Relaxed structures: In7Te10

In In7Te10, one In atom in 14 (site 3 of 3) was replaced by Ga, Ge or Cd. All runs used one cell of 34 atoms, in which the atoms and the lattice relaxed.

In7Te10 (R32), relaxed in PBEsol:
{"group": "R32", "cell": {"a": 14.859, "c": 18.876}, "sites": [["In", "6c", 0, 0, 0.0733], ["In", "18f", 0.0011, 0.579, 0.749], ["In", "18f", 0.084, 0.8894, 0.2706], ["Te", "6c", 0, 0, 0.3401], ["Te", "9d", 0, 0.3981, 0], ["Te", "9e", 0, 0.8391, 0.5], ["Te", "18f", 0.0295, 0.5628, 0.399], ["Te", "18f", 0.0411, 0.1934, 0.1303]]}

Ga substituting for In (site 3 of 3) in In7Te10 (R32), 1 in 14, relaxed in PBEsol:
34
Lattice="7.4014 4.2713 6.2653 -7.4135 4.2567 6.2899 -0.0188 -8.5346 6.2822" pbc="T T T"
In 0.009 -0.006 1.396
Te 0.769 -3.786 5.026
Te 3.036 2.574 5.017
Ga 2.005 -1.434 5.079
In -2.253 -1.085 5.101
Te -3.72 1.342 5.071
In 0.207 2.482 5.064
Te 4.253 -0.885 6.225
Te 0.09 -0.061 6.325
Te -1.518 4.209 6.318
In 1.152 -4.25 7.823
In 3.117 3.139 7.813
In -4.3 1.133 7.863
Te -0.854 -6.037 8.709
Te 5.654 2.307 8.715
Te -4.897 3.697 8.896
Te -2.355 -0.04 9.396
Te 1.184 2.038 9.414
Te 1.143 -2.044 9.454
Te -4.854 -3.74 10.113
Te 5.662 -2.279 10.092
Te -0.834 6.058 10.101
In 3.126 -3.114 11.016
In -4.282 -1.125 11.017
In 1.169 4.28 10.995
Te -0.046 0.01 12.425
Te 4.439 0.81 12.538
In 0.164 -2.495 13.732
In 2.044 1.411 13.731
Te 2.994 -2.547 13.811
Te -3.768 -1.367 13.815
In -2.318 1.068 13.751
Te 0.689 3.892 13.782
In -0.014 0.005 17.462

Ga substituting for In (site 3 of 3) in In7Te10 (R32), 1 in 14, relaxed in r2SCAN:
34
Lattice="7.5969 4.4014 6.3715 -7.6048 4.3681 6.4037 -0.0329 -8.7662 6.3854" pbc="T T T"
In 0.009 -0.007 1.415
Te 0.788 -3.878 5.172
Ga 2.02 -1.514 5.166
In -2.324 -1.071 5.203
Te -3.818 1.355 5.231
In 0.271 2.542 5.163
Te 3.109 2.66 5.173
Te 4.288 -1.03 6.314
Te 0.094 -0.063 6.336
Te -1.4 4.339 6.412
In 1.226 -4.395 7.96
In -4.477 1.121 8.009
In 3.203 3.309 7.957
Te -0.745 -6.224 8.866
Te 5.755 2.518 8.877
Te -5.109 3.681 9.055
Te 1.229 -2.201 9.605
Te -2.549 -0.048 9.566
Te 1.28 2.22 9.577
Te 5.741 -2.463 10.248
Te -5.084 -3.731 10.284
Te -0.713 6.255 10.267
In 3.192 -3.265 11.193
In -4.466 -1.124 11.204
In 1.26 4.443 11.183
Te -0.054 0.02 12.742
Te 4.48 0.978 12.761
Te 3.049 -2.614 13.976
In 0.207 -2.545 13.957
Te -3.876 -1.381 13.992
In -2.409 1.056 13.974
In 2.059 1.499 13.96
Te 0.717 4.002 13.957
In -0.028 0.013 17.768

Ge substituting for In (site 3 of 3) in In7Te10 (R32), 1 in 14, spin-polarized, relaxed in PBEsol:
34
Lattice="7.3829 4.2608 6.2837 -7.3719 4.2613 6.2704 0.006 -8.5549 6.2995" pbc="T T T"
In 0.032 0.031 1.391
Te -3.689 1.323 5.033
Te 3.024 2.555 5.035
Te 0.691 -3.911 5.062
Ge 2.029 -1.448 5.061
In -2.229 -1.106 5.1
In 0.199 2.457 5.121
Te 0.061 -0.076 6.415
Te -1.529 4.198 6.351
In 1.154 -4.291 7.85
In -4.273 1.153 7.825
In 3.137 3.127 7.831
Te 5.684 2.302 8.725
Te -0.839 -6.065 8.78
Te -4.791 3.769 8.792
Te -2.32 0.008 9.376
Te 1.187 2.028 9.421
Te 1.175 -2.069 9.462
Te -4.779 -3.745 10.096
Te 5.662 -2.296 10.12
Te -0.822 6.079 10.126
In 3.132 -3.155 11.046
In -4.247 -1.116 10.997
In 1.164 4.273 11.002
Te -0.009 -0.031 12.438
Te -2.976 3.359 12.447
Te 4.456 0.782 12.56
In 2.058 1.399 13.741
Te 3.016 -2.582 13.839
In 0.186 -2.522 13.77
Te -3.722 -1.396 13.795
In -2.272 1.047 13.765
Te 0.697 3.885 13.793
In 0.047 0.014 17.475

Ge substituting for In (site 3 of 3) in In7Te10 (R32), 1 in 14, spin-polarized, relaxed in r2SCAN:
34
Lattice="7.6057 4.4068 6.3993 -7.5727 4.3627 6.3906 -0.0217 -8.8076 6.4208" pbc="T T T"
In 0.011 0.03 1.393
Ge 2.067 -1.568 5.127
Te 0.679 -4.045 5.241
In -2.296 -1.091 5.204
Te -3.789 1.332 5.221
In 0.29 2.525 5.204
Te 3.127 2.65 5.196
Te -3.074 -3.431 6.423
Te 4.353 -1.002 6.413
Te 0.108 -0.083 6.374
Te -1.374 4.327 6.456
In 1.223 -4.452 8.011
In -4.47 1.127 7.997
In 3.242 3.309 7.979
Te 5.802 2.527 8.899
Te -5.025 3.754 8.92
Te -0.738 -6.27 8.954
Te -2.573 0.001 9.626
Te 1.327 2.21 9.608
Te 1.238 -2.253 9.652
Te -5.042 -3.781 10.28
Te 5.747 -2.493 10.284
Te -0.674 6.263 10.285
In 3.207 -3.318 11.234
In -4.482 -1.168 11.219
In 1.29 4.44 11.205
Te 0 -0.02 12.772
Te 3.089 -2.658 14.017
In 0.248 -2.582 14.007
Te -3.829 -1.408 14.001
In -2.353 1.023 13.996
In 2.094 1.487 13.994
Te 0.745 3.991 13.983
In 0.019 -0.004 17.799

Cd substituting for In (site 3 of 3) in In7Te10 (R32), 1 in 14, relaxed in PBEsol:
34
Lattice="7.4398 4.2875 6.267 -7.4189 4.2901 6.2403 0.0126 -8.5846 6.2585" pbc="T T T"
In 0.028 -0.001 1.383
Te 0.684 -3.955 5.027
Te -3.752 1.342 5.007
Te 3.052 2.551 5.037
Cd 2.027 -1.47 5.07
In -2.223 -1.031 5.095
In 0.225 2.441 5.12
Te -2.962 -3.409 6.254
Te 0.015 -0.02 6.444
In 1.165 -4.315 7.787
In -4.295 1.194 7.817
In 3.176 3.153 7.824
Te -0.805 -6.113 8.742
Te 5.714 2.319 8.725
Te -4.839 3.794 8.688
Te 1.186 -2.074 9.405
Te -2.349 -0.001 9.381
Te 1.177 2.068 9.387
Te 5.676 -2.318 10.039
Te -4.842 -3.763 10.058
Te -0.818 6.101 10.06
In 3.161 -3.199 10.966
In -4.328 -1.124 10.961
In 1.164 4.314 10.994
Te -2.876 3.344 12.292
Te 0.043 -0.011 12.37
Te -1.437 -4.265 12.483
In -2.264 1.065 13.641
In 0.266 -2.494 13.696
Te -3.725 -1.351 13.748
In 2.068 1.447 13.701
Te 3.087 -2.589 13.761
Te 0.742 3.937 13.792
In 0.007 0.028 17.38
